Relaxed structures: LuPO4

In LuPO4, every Lu atom was replaced by Sc or Y. Each began in the structure of LuPO4, and the atoms and the lattice relaxed within its symmetry.

YPO4 (I41/amd), held on the lattice of LuPO4, relaxed in PBEsol (VASP):
{"group": "I4_1/amd", "origin": 2, "cell": {"a": 6.795, "c": 5.952}, "sites": [["O", "16h", 0, 0.0725, 0.7139], ["P", "4a", 0, 0.25, 0.875], ["Y", "4b", 0, 0.25, 0.375]]}

YPO4 (I41/amd), held on the lattice of LuPO4, relaxed in PBE (ABINIT):
{"group": "I4_1/amd", "origin": 2, "cell": {"a": 6.872, "c": 5.992}, "sites": [["O", "16h", 0, 0.074, 0.7144], ["P", "4a", 0, 0.25, 0.875], ["Y", "4b", 0, 0.25, 0.375]]}
